Relaxed structures: SnGe12Si3

In SnGe12Si3, every Sn atom was replaced by C or Pb. Each began in the structure of SnGe12Si3, and the atoms and the lattice relaxed within its symmetry.

SnGe12Si3 (P3m1), relaxed in BEEF-vdW (VASP):
{"group": "P3m1", "cell": {"a": 4.077, "c": 26.873}, "sites": [["Ge", "1a", 0, 0, 0.1993], ["Ge", "1a", 0, 0, 0.5526], ["Ge", "1a", 0, 0, 0.7096], ["Ge", "1a", 0, 0, 0.8026], ["Ge", "1a", 0, 0, 0.9545], ["Ge", "1b", "1/3", "2/3", 0.0738], ["Ge", "1b", "1/3", "2/3", 0.1678], ["Ge", "1b", "1/3", "2/3", 0.5841], ["Ge", "1b", "1/3", "2/3", 0.6783], ["Ge", "1c", "2/3", "1/3", 0.3185], ["Ge", "1c", "2/3", "1/3", 0.412], ["Ge", "1c", "2/3", "1/3", 0.8341], ["Si", "1a", 0, 0, 0.045], ["Si", "1a", 0, 0, 0.2897], ["Si", "1c", "2/3", "1/3", 0.9255], ["Sn", "1a", 0, 0, 0.4526]]}

SnGe12Si3 (P3m1), relaxed in SCAN (VASP):
{"group": "P3m1", "cell": {"a": 4.01, "c": 26.4}, "sites": [["Ge", "1a", 0, 0, 0.1996], ["Ge", "1a", 0, 0, 0.5526], ["Ge", "1a", 0, 0, 0.709], ["Ge", "1a", 0, 0, 0.8018], ["Ge", "1a", 0, 0, 0.9542], ["Ge", "1b", "1/3", "2/3", 0.0742], ["Ge", "1b", "1/3", "2/3", 0.1682], ["Ge", "1b", "1/3", "2/3", 0.584], ["Ge", "1b", "1/3", "2/3", 0.6779], ["Ge", "1c", "2/3", "1/3", 0.3192], ["Ge", "1c", "2/3", "1/3", 0.4126], ["Ge", "1c", "2/3", "1/3", 0.8333], ["Si", "1a", 0, 0, 0.0451], ["Si", "1a", 0, 0, 0.2904], ["Si", "1c", "2/3", "1/3", 0.925], ["Sn", "1a", 0, 0, 0.4529]]}

CGe12Si3 (P3m1), relaxed in PBEsol (our DFT code):
{"group": "P3m1", "cell": {"a": 3.885, "c": 25.525}, "sites": [["C", "1a", 0, 0, 0.4545], ["Ge", "1a", 0, 0, 0.2105], ["Ge", "1a", 0, 0, 0.532], ["Ge", "1a", 0, 0, 0.698], ["Ge", "1a", 0, 0, 0.7934], ["Ge", "1a", 0, 0, 0.9542], ["Ge", "1b", "1/3", "2/3", 0.0797], ["Ge", "1b", "1/3", "2/3", 0.1761], ["Ge", "1b", "1/3", "2/3", 0.5674], ["Ge", "1b", "1/3", "2/3", 0.6632], ["Ge", "1c", "2/3", "1/3", 0.3356], ["Ge", "1c", "2/3", "1/3", 0.4328], ["Ge", "1c", "2/3", "1/3", 0.828], ["Si", "1a", 0, 0, 0.048], ["Si", "1a", 0, 0, 0.3041], ["Si", "1c", "2/3", "1/3", 0.9223]]}

CGe12Si3 (P3m1), relaxed in BEEF-vdW (VASP):
{"group": "P3m1", "cell": {"a": 3.955, "c": 25.957}, "sites": [["C", "1a", 0, 0, 0.4549], ["Ge", "1a", 0, 0, 0.2103], ["Ge", "1a", 0, 0, 0.532], ["Ge", "1a", 0, 0, 0.6984], ["Ge", "1a", 0, 0, 0.7941], ["Ge", "1a", 0, 0, 0.9544], ["Ge", "1b", "1/3", "2/3", 0.0791], ["Ge", "1b", "1/3", "2/3", 0.1759], ["Ge", "1b", "1/3", "2/3", 0.5675], ["Ge", "1b", "1/3", "2/3", 0.6636], ["Ge", "1c", "2/3", "1/3", 0.3347], ["Ge", "1c", "2/3", "1/3", 0.4323], ["Ge", "1c", "2/3", "1/3", 0.8287], ["Si", "1a", 0, 0, 0.0478], ["Si", "1a", 0, 0, 0.3036], ["Si", "1c", "2/3", "1/3", 0.9228]]}

CGe12Si3 (P3m1), relaxed in HSE06 (our DFT code):
{"group": "P3m1", "cell": {"a": 3.894, "c": 25.562}, "sites": [["C", "1a", 0, 0, 0.4549], ["Ge", "1a", 0, 0, 0.2103], ["Ge", "1a", 0, 0, 0.5325], ["Ge", "1a", 0, 0, 0.6979], ["Ge", "1a", 0, 0, 0.7935], ["Ge", "1a", 0, 0, 0.9541], ["Ge", "1b", "1/3", "2/3", 0.0796], ["Ge", "1b", "1/3", "2/3", 0.1761], ["Ge", "1b", "1/3", "2/3", 0.5676], ["Ge", "1b", "1/3", "2/3", 0.6635], ["Ge", "1c", "2/3", "1/3", 0.3354], ["Ge", "1c", "2/3", "1/3", 0.4325], ["Ge", "1c", "2/3", "1/3", 0.8279], ["Si", "1a", 0, 0, 0.048], ["Si", "1a", 0, 0, 0.304], ["Si", "1c", "2/3", "1/3", 0.9222]]}

CGe12Si3 (P3m1), relaxed in HISS (our DFT code):
{"group": "P3m1", "cell": {"a": 3.867, "c": 25.394}, "sites": [["C", "1a", 0, 0, 0.4554], ["Ge", "1a", 0, 0, 0.2101], ["Ge", "1a", 0, 0, 0.5331], ["Ge", "1a", 0, 0, 0.6978], ["Ge", "1a", 0, 0, 0.7933], ["Ge", "1a", 0, 0, 0.954], ["Ge", "1b", "1/3", "2/3", 0.0796], ["Ge", "1b", "1/3", "2/3", 0.1761], ["Ge", "1b", "1/3", "2/3", 0.5677], ["Ge", "1b", "1/3", "2/3", 0.6637], ["Ge", "1c", "2/3", "1/3", 0.3354], ["Ge", "1c", "2/3", "1/3", 0.4323], ["Ge", "1c", "2/3", "1/3", 0.8275], ["Si", "1a", 0, 0, 0.0479], ["Si", "1a", 0, 0, 0.304], ["Si", "1c", "2/3", "1/3", 0.922]]}

CGe12Si3 (P3m1), relaxed in LDA (CP2K):
{"group": "P3m1", "cell": {"a": 3.834, "c": 25.186}, "sites": [["C", "1a", 0, 0, 0.4552], ["Ge", "1a", 0, 0, 0.2105], ["Ge", "1a", 0, 0, 0.5325], ["Ge", "1a", 0, 0, 0.6976], ["Ge", "1a", 0, 0, 0.7929], ["Ge", "1a", 0, 0, 0.954], ["Ge", "1b", "1/3", "2/3", 0.0799], ["Ge", "1b", "1/3", "2/3", 0.1764], ["Ge", "1b", "1/3", "2/3", 0.5674], ["Ge", "1b", "1/3", "2/3", 0.6632], ["Ge", "1c", "2/3", "1/3", 0.3361], ["Ge", "1c", "2/3", "1/3", 0.4328], ["Ge", "1c", "2/3", "1/3", 0.8272], ["Si", "1a", 0, 0, 0.048], ["Si", "1a", 0, 0, 0.3043], ["Si", "1c", "2/3", "1/3", 0.9218]]}

PbGe12Si3 (P3m1), relaxed in PBEsol (our DFT code):
{"group": "P3m1", "cell": {"a": 4.01, "c": 26.587}, "sites": [["Ge", "1a", 0, 0, 0.1973], ["Ge", "1a", 0, 0, 0.5563], ["Ge", "1a", 0, 0, 0.7112], ["Ge", "1a", 0, 0, 0.8033], ["Ge", "1a", 0, 0, 0.9543], ["Ge", "1b", "1/3", "2/3", 0.0731], ["Ge", "1b", "1/3", "2/3", 0.1663], ["Ge", "1b", "1/3", "2/3", 0.5871], ["Ge", "1b", "1/3", "2/3", 0.6805], ["Ge", "1c", "2/3", "1/3", 0.3159], ["Ge", "1c", "2/3", "1/3", 0.4084], ["Ge", "1c", "2/3", "1/3", 0.8343], ["Pb", "1a", 0, 0, 0.4547], ["Si", "1a", 0, 0, 0.0446], ["Si", "1a", 0, 0, 0.2873], ["Si", "1c", "2/3", "1/3", 0.9254]]}

PbGe12Si3 (P3m1), relaxed in BEEF-vdW (VASP):
{"group": "P3m1", "cell": {"a": 4.085, "c": 27.167}, "sites": [["Ge", "1a", 0, 0, 0.1966], ["Ge", "1a", 0, 0, 0.5569], ["Ge", "1a", 0, 0, 0.7125], ["Ge", "1a", 0, 0, 0.8044], ["Ge", "1a", 0, 0, 0.9546], ["Ge", "1b", "1/3", "2/3", 0.0724], ["Ge", "1b", "1/3", "2/3", 0.1655], ["Ge", "1b", "1/3", "2/3", 0.588], ["Ge", "1b", "1/3", "2/3", 0.6816], ["Ge", "1c", "2/3", "1/3", 0.3144], ["Ge", "1c", "2/3", "1/3", 0.4072], ["Ge", "1c", "2/3", "1/3", 0.8355], ["Pb", "1a", 0, 0, 0.4542], ["Si", "1a", 0, 0, 0.0441], ["Si", "1a", 0, 0, 0.286], ["Si", "1c", "2/3", "1/3", 0.9259]]}

PbGe12Si3 (P3m1), relaxed in SCAN (VASP):
{"group": "P3m1", "cell": {"a": 4.015, "c": 26.645}, "sites": [["Ge", "1a", 0, 0, 0.1969], ["Ge", "1a", 0, 0, 0.5565], ["Ge", "1a", 0, 0, 0.7117], ["Ge", "1a", 0, 0, 0.8037], ["Ge", "1a", 0, 0, 0.9544], ["Ge", "1b", "1/3", "2/3", 0.0729], ["Ge", "1b", "1/3", "2/3", 0.1659], ["Ge", "1b", "1/3", "2/3", 0.5875], ["Ge", "1b", "1/3", "2/3", 0.6809], ["Ge", "1c", "2/3", "1/3", 0.3155], ["Ge", "1c", "2/3", "1/3", 0.4083], ["Ge", "1c", "2/3", "1/3", 0.8347], ["Pb", "1a", 0, 0, 0.4545], ["Si", "1a", 0, 0, 0.0444], ["Si", "1a", 0, 0, 0.2868], ["Si", "1c", "2/3", "1/3", 0.9254]]}

PbGe12Si3 (P3m1), relaxed in HSE06 (our DFT code):
{"group": "P3m1", "cell": {"a": 4.024, "c": 26.562}, "sites": [["Ge", "1a", 0, 0, 0.1979], ["Ge", "1a", 0, 0, 0.5553], ["Ge", "1a", 0, 0, 0.7105], ["Ge", "1a", 0, 0, 0.803], ["Ge", "1a", 0, 0, 0.9543], ["Ge", "1b", "1/3", "2/3", 0.0735], ["Ge", "1b", "1/3", "2/3", 0.167], ["Ge", "1b", "1/3", "2/3", 0.5861], ["Ge", "1b", "1/3", "2/3", 0.6797], ["Ge", "1c", "2/3", "1/3", 0.3169], ["Ge", "1c", "2/3", "1/3", 0.4097], ["Ge", "1c", "2/3", "1/3", 0.834], ["Pb", "1a", 0, 0, 0.4537], ["Si", "1a", 0, 0, 0.0448], ["Si", "1a", 0, 0, 0.2883], ["Si", "1c", "2/3", "1/3", 0.9253]]}

PbGe12Si3 (P3m1), relaxed in HISS (our DFT code):
{"group": "P3m1", "cell": {"a": 3.998, "c": 26.359}, "sites": [["Ge", "1a", 0, 0, 0.1983], ["Ge", "1a", 0, 0, 0.5548], ["Ge", "1a", 0, 0, 0.71], ["Ge", "1a", 0, 0, 0.8025], ["Ge", "1a", 0, 0, 0.9542], ["Ge", "1b", "1/3", "2/3", 0.0739], ["Ge", "1b", "1/3", "2/3", 0.1673], ["Ge", "1b", "1/3", "2/3", 0.5856], ["Ge", "1b", "1/3", "2/3", 0.6792], ["Ge", "1c", "2/3", "1/3", 0.3177], ["Ge", "1c", "2/3", "1/3", 0.4104], ["Ge", "1c", "2/3", "1/3", 0.8336], ["Pb", "1a", 0, 0, 0.4535], ["Si", "1a", 0, 0, 0.045], ["Si", "1a", 0, 0, 0.2889], ["Si", "1c", "2/3", "1/3", 0.925]]}

PbGe12Si3 (P3m1), relaxed in LDA (CP2K):
{"group": "P3m1", "cell": {"a": 3.957, "c": 26.148}, "sites": [["Ge", "1a", 0, 0, 0.1982], ["Ge", "1a", 0, 0, 0.555], ["Ge", "1a", 0, 0, 0.7101], ["Ge", "1a", 0, 0, 0.8024], ["Ge", "1a", 0, 0, 0.9542], ["Ge", "1b", "1/3", "2/3", 0.0738], ["Ge", "1b", "1/3", "2/3", 0.1672], ["Ge", "1b", "1/3", "2/3", 0.5858], ["Ge", "1b", "1/3", "2/3", 0.6793], ["Ge", "1c", "2/3", "1/3", 0.3177], ["Ge", "1c", "2/3", "1/3", 0.4104], ["Ge", "1c", "2/3", "1/3", 0.8334], ["Pb", "1a", 0, 0, 0.454], ["Si", "1a", 0, 0, 0.0449], ["Si", "1a", 0, 0, 0.2887], ["Si", "1c", "2/3", "1/3", 0.9249]]}
